Relaxed structures from a DFT study of interstitial Mo in AlN (P63mc); neutral

They can include metastable forms, forms that only their symmetry keeps from distorting, and reference structures, such as a clean host or a free molecule. Many lattices were held, and may come from another functional.

A supercell with the defect (36 Al, 1 Mo and 36 N atoms), relaxed in r2SCAN:
73
Lattice="9.3154 0 0 4.6577 8.0673 0 0 0 9.952" pbc="T T T"
Al 3.11 1.8 0.039
Al 6.202 1.8 0.039
Al 4.656 4.477 0.039
Al 7.763 4.486 0.012
Al 10.865 4.486 0.012
Al 9.314 7.173 0.012
Mo 9.314 0.003 0.891
N 3.106 1.798 1.926
N 6.206 1.798 1.926
N 9.315 1.966 1.871
N 4.656 4.482 1.926
N 7.769 4.489 1.906
N 10.859 4.49 1.905
N 6.355 7.089 1.87
N 12.271 7.091 1.871
N 9.314 7.165 1.906
Al 1.545 0.896 2.529
Al 4.656 0.894 2.499
Al 7.767 0.897 2.529
Al 3.099 3.592 2.499
Al 6.213 3.592 2.499
Al 9.314 3.63 2.521
Al 4.656 6.285 2.529
Al 7.797 6.257 2.521
Al 10.831 6.258 2.521
N 1.552 0.9 4.415
N 4.656 0.903 4.396
N 7.76 0.9 4.415
N 3.106 3.587 4.396
N 6.206 3.587 4.396
N 9.314 3.598 4.416
N 4.656 6.277 4.415
N 7.769 6.274 4.416
N 10.859 6.274 4.416
Al 3.108 1.799 4.988
Al 6.204 1.799 4.988
Al 9.314 1.798 4.985
Al 4.656 4.48 4.988
Al 7.752 4.48 4.974
Al 10.876 4.48 4.974
Al 6.21 7.173 4.985
Al 9.314 7.185 4.974
Al 12.417 7.173 4.985
N 3.105 1.797 6.89
N 6.207 1.797 6.89
N 9.314 1.799 6.894
N 4.656 4.484 6.89
N 7.746 4.476 6.852
N 10.882 4.476 6.852
N 6.211 7.173 6.894
N 9.314 7.192 6.852
N 12.417 7.173 6.894
Al 9.314 3.617 7.401
Al 7.785 6.264 7.401
Al 10.842 6.264 7.401
Al 1.555 0.902 7.477
Al 4.656 0.902 7.478
Al 7.758 0.902 7.477
Al 3.105 3.588 7.478
Al 6.207 3.588 7.478
Al 4.656 6.274 7.477
N 9.314 3.705 9.274
N 7.862 6.22 9.274
N 10.766 6.22 9.274
N 1.57 0.91 9.383
N 4.656 0.897 9.38
N 7.743 0.911 9.383
N 3.101 3.59 9.38
N 6.211 3.591 9.38
N 4.656 6.256 9.383
Al 9.314 2.03 9.862
Al 6.411 7.057 9.862
Al 12.216 7.058 9.862

A supercell with the defect (96 Al, 1 Mo and 96 N atoms), relaxed in r2SCAN:
193
Lattice="12.4205 0 0 6.2102 10.7565 0 0 0 14.928" pbc="T T T"
Al 3.117 1.8 0.038
Al 6.21 1.794 0.018
Al 9.303 1.799 0.038
Al 4.659 4.481 0.018
Al 7.762 4.481 0.018
Al 10.851 4.519 0.013
Al 13.989 4.518 0.013
Al 9.339 7.138 0.013
Al 15.502 7.138 0.013
Al 6.21 7.157 0.038
Al 12.42 7.171 0.003
Al 10.908 9.856 0.013
Al 13.933 9.856 0.013
Mo 0 0 0.884
N 3.111 1.796 1.929
N 6.21 1.792 1.915
N 9.309 1.796 1.928
N 12.42 1.979 1.868
N 4.657 4.482 1.915
N 7.764 4.482 1.915
N 10.86 4.51 1.909
N 13.981 4.509 1.908
N 6.21 7.164 1.928
N 9.336 7.15 1.909
N 12.42 7.171 1.909
N 15.505 7.15 1.908
N 7.924 9.767 1.868
N 16.918 9.767 1.867
N 10.896 9.853 1.908
N 13.945 9.853 1.908
Al 1.546 0.892 2.527
Al 4.658 0.889 2.504
Al 7.763 0.889 2.504
Al 10.876 0.893 2.527
Al 3.099 3.589 2.504
Al 6.211 3.586 2.501
Al 9.322 3.589 2.504
Al 12.421 3.651 2.522
Al 4.652 6.279 2.504
Al 7.769 6.279 2.504
Al 10.873 6.278 2.511
Al 13.968 6.278 2.511
Al 9.372 8.931 2.522
Al 15.47 8.931 2.521
Al 6.211 8.972 2.527
Al 12.421 8.958 2.511
N 1.554 0.897 4.411
N 4.66 0.893 4.404
N 7.762 0.893 4.404
N 10.868 0.897 4.411
N 3.103 3.589 4.404
N 6.211 3.586 4.399
N 9.319 3.589 4.404
N 12.421 3.605 4.419
N 4.654 6.276 4.404
N 7.767 6.276 4.404
N 10.87 6.276 4.408
N 13.972 6.276 4.408
N 6.211 8.964 4.411
N 9.333 8.955 4.419
N 12.421 8.962 4.409
N 15.51 8.955 4.418
Al 3.108 1.794 4.987
Al 6.21 1.793 4.986
Al 9.313 1.794 4.987
Al 12.421 1.8 4.986
Al 4.658 4.482 4.986
Al 7.763 4.482 4.986
Al 10.866 4.486 5
Al 13.976 4.486 5
Al 6.21 7.168 4.987
Al 9.317 7.167 5
Al 12.42 7.171 4.994
Al 15.524 7.167 4.999
Al 7.769 9.856 4.985
Al 10.873 9.86 5
Al 13.969 9.86 4.999
Al 17.072 9.856 4.985
N 3.104 1.792 6.887
N 6.21 1.794 6.884
N 9.315 1.792 6.887
N 12.42 1.793 6.888
N 4.659 4.481 6.884
N 7.761 4.481 6.885
N 10.865 4.481 6.895
N 13.975 4.481 6.895
N 6.21 7.171 6.887
N 9.313 7.169 6.895
N 12.42 7.17 6.887
N 15.527 7.169 6.895
N 7.763 9.859 6.888
N 10.868 9.862 6.895
N 13.972 9.862 6.895
N 17.077 9.859 6.888
Al 1.552 0.896 7.475
Al 4.658 0.901 7.473
Al 7.762 0.901 7.473
Al 10.868 0.896 7.475
Al 3.109 3.584 7.473
Al 6.21 3.586 7.474
Al 9.311 3.584 7.473
Al 12.421 3.584 7.476
Al 4.661 6.272 7.473
Al 7.759 6.272 7.473
Al 10.869 6.275 7.472
Al 13.972 6.275 7.472
Al 6.21 8.964 7.475
Al 9.314 8.965 7.475
Al 12.421 8.963 7.472
Al 15.527 8.965 7.475
N 1.552 0.896 9.379
N 4.659 0.903 9.369
N 7.763 0.903 9.369
N 10.869 0.896 9.379
N 3.111 3.583 9.369
N 6.211 3.586 9.373
N 9.31 3.583 9.369
N 12.421 3.584 9.377
N 4.663 6.271 9.369
N 7.758 6.271 9.369
N 10.87 6.276 9.363
N 13.972 6.276 9.363
N 6.211 8.965 9.379
N 9.314 8.965 9.377
N 12.421 8.962 9.363
N 15.527 8.965 9.377
Al 10.859 4.484 9.943
Al 13.981 4.484 9.943
Al 9.313 7.162 9.943
Al 15.527 7.162 9.943
Al 10.874 9.866 9.943
Al 13.966 9.866 9.943
Al 3.107 1.794 9.964
Al 6.21 1.796 9.963
Al 9.314 1.794 9.964
Al 12.42 1.792 9.966
Al 4.66 4.48 9.963
Al 7.76 4.48 9.963
Al 6.21 7.169 9.964
Al 12.42 7.171 9.951
Al 7.762 9.861 9.966
Al 17.079 9.86 9.966
N 10.852 4.488 11.833
N 13.988 4.488 11.833
N 9.313 7.154 11.833
N 12.42 7.17 11.847
N 15.527 7.154 11.832
N 10.881 9.869 11.833
N 13.959 9.869 11.832
N 3.105 1.792 11.864
N 6.21 1.795 11.862
N 9.315 1.792 11.864
N 12.42 1.8 11.876
N 4.659 4.48 11.862
N 7.76 4.48 11.862
N 6.21 7.17 11.864
N 7.769 9.855 11.876
N 17.07 9.855 11.876
Al 7.761 0.896 12.45
Al 9.314 3.587 12.45
Al 12.42 3.627 12.383
Al 4.657 6.273 12.45
Al 7.764 6.273 12.45
Al 10.868 6.274 12.435
Al 13.973 6.274 12.435
Al 9.351 8.943 12.383
Al 15.489 8.943 12.383
Al 12.42 8.964 12.435
Al 1.557 0.899 12.46
Al 4.66 0.896 12.45
Al 10.864 0.899 12.46
Al 3.106 3.587 12.45
Al 6.21 3.585 12.454
Al 6.21 8.959 12.459
N 12.42 3.737 14.261
N 10.875 6.279 14.33
N 13.967 6.279 14.33
N 9.446 8.888 14.26
N 15.396 8.889 14.26
N 12.421 8.957 14.329
N 1.573 0.908 14.364
N 4.662 0.893 14.352
N 7.759 0.893 14.352
N 10.848 0.909 14.363
N 3.104 3.591 14.352
N 6.211 3.586 14.353
N 9.317 3.591 14.352
N 4.653 6.273 14.352
N 7.768 6.273 14.352
N 6.211 8.94 14.363
Al 12.42 2.048 14.846
Al 7.983 9.732 14.845
Al 16.858 9.733 14.844

A supercell with the defect (36 Al, 1 Mo and 36 N atoms), relaxed in HSE06 with r2SCAN's correction to the forces for the k-mesh:
73
Lattice="9.3133 0 0 4.6567 8.0656 0 0 0 9.9491" pbc="T T T"
Al 3.111 1.796 0.043
Al 6.203 1.796 0.043
Al 4.657 4.474 0.043
Al 7.762 4.482 0.017
Al 10.865 4.482 0.017
Al 9.314 7.169 0.017
Mo 0 0 0.887
N 3.106 1.792 1.93
N 6.203 1.793 1.93
N 9.312 1.952 1.881
N 4.654 4.474 1.93
N 7.766 4.483 1.91
N 10.856 4.483 1.91
N 6.346 7.086 1.88
N 12.275 7.087 1.88
N 9.311 7.159 1.91
Al 1.549 0.894 2.529
Al 4.657 0.89 2.502
Al 7.764 0.895 2.529
Al 3.099 3.587 2.503
Al 6.213 3.588 2.502
Al 9.313 3.622 2.524
Al 4.656 6.276 2.529
Al 7.794 6.254 2.524
Al 10.833 6.254 2.524
N 1.555 0.899 4.416
N 4.659 0.902 4.4
N 7.763 0.899 4.416
N 3.11 3.585 4.4
N 6.208 3.585 4.4
N 9.316 3.596 4.419
N 4.659 6.275 4.416
N 7.771 6.271 4.419
N 10.861 6.271 4.419
Al 3.108 1.795 4.991
Al 6.205 1.795 4.991
Al 9.314 1.794 4.987
Al 4.657 4.477 4.991
Al 7.752 4.476 4.977
Al 10.875 4.476 4.977
Al 6.21 7.169 4.987
Al 9.313 7.18 4.976
Al 12.417 7.169 4.987
N 3.102 1.79 6.894
N 6.206 1.79 6.894
N 9.311 1.792 6.898
N 4.654 4.478 6.894
N 7.744 4.47 6.855
N 10.878 4.47 6.855
N 6.208 7.166 6.898
N 9.311 7.185 6.855
N 12.414 7.166 6.897
Al 9.313 3.612 7.404
Al 7.785 6.259 7.404
Al 10.842 6.259 7.404
Al 1.555 0.897 7.483
Al 4.657 0.898 7.481
Al 7.758 0.897 7.483
Al 3.106 3.583 7.481
Al 6.207 3.584 7.481
Al 4.656 6.27 7.483
N 9.316 3.702 9.278
N 7.863 6.218 9.278
N 10.769 6.218 9.278
N 1.571 0.907 9.39
N 4.659 0.895 9.382
N 7.748 0.908 9.39
N 3.104 3.588 9.382
N 6.214 3.589 9.382
N 4.659 6.257 9.39
Al 9.314 2.027 9.869
Al 6.412 7.052 9.869
Al 12.215 7.053 9.869

A supercell with the defect (36 Al, 1 Mo and 36 N atoms), relaxed in PBEsol with r2SCAN's correction to the forces for the k-mesh:
73
Lattice="9.3391 0 0 4.6695 8.0879 0 0 0 9.9644" pbc="T T T"
Al 3.117 1.8 0.047
Al 6.222 1.8 0.047
Al 4.669 4.488 0.046
Al 7.783 4.494 0.018
Al 10.896 4.493 0.018
Al 9.34 7.189 0.018
Mo 0 0 0.887
N 3.114 1.797 1.937
N 6.22 1.797 1.937
N 9.337 1.953 1.868
N 4.667 4.487 1.937
N 7.788 4.495 1.916
N 10.886 4.496 1.915
N 6.359 7.107 1.868
N 12.313 7.11 1.869
N 9.336 7.179 1.915
Al 1.553 0.896 2.535
Al 4.669 0.893 2.507
Al 7.786 0.897 2.535
Al 3.108 3.597 2.507
Al 6.231 3.597 2.507
Al 9.339 3.629 2.525
Al 4.67 6.294 2.535
Al 7.812 6.273 2.525
Al 10.866 6.274 2.525
N 1.56 0.901 4.426
N 4.673 0.906 4.408
N 7.785 0.902 4.426
N 3.12 3.594 4.409
N 6.224 3.595 4.409
N 9.342 3.604 4.426
N 4.672 6.293 4.426
N 7.791 6.29 4.425
N 10.893 6.29 4.425
Al 3.117 1.8 5.001
Al 6.223 1.8 5.001
Al 9.34 1.798 4.997
Al 4.67 4.489 5.001
Al 7.773 4.488 4.979
Al 10.906 4.488 4.979
Al 6.227 7.189 4.997
Al 9.339 7.201 4.98
Al 12.452 7.189 4.996
N 3.11 1.794 6.909
N 6.224 1.795 6.909
N 9.336 1.796 6.912
N 4.667 4.491 6.909
N 7.763 4.481 6.862
N 10.91 4.481 6.862
N 6.225 7.186 6.912
N 9.336 7.207 6.862
N 12.448 7.186 6.912
Al 9.339 3.624 7.408
Al 7.808 6.275 7.408
Al 10.869 6.275 7.409
Al 1.558 0.899 7.499
Al 4.669 0.9 7.494
Al 7.78 0.899 7.499
Al 3.114 3.593 7.494
Al 6.224 3.594 7.494
Al 4.669 6.288 7.499
N 9.341 3.723 9.284
N 7.894 6.23 9.284
N 10.79 6.23 9.285
N 1.568 0.905 9.415
N 4.673 0.899 9.399
N 7.777 0.907 9.415
N 3.114 3.597 9.399
N 6.23 3.598 9.399
N 4.672 6.283 9.415
Al 9.34 2.042 9.876
Al 6.437 7.067 9.875
Al 12.241 7.068 9.875
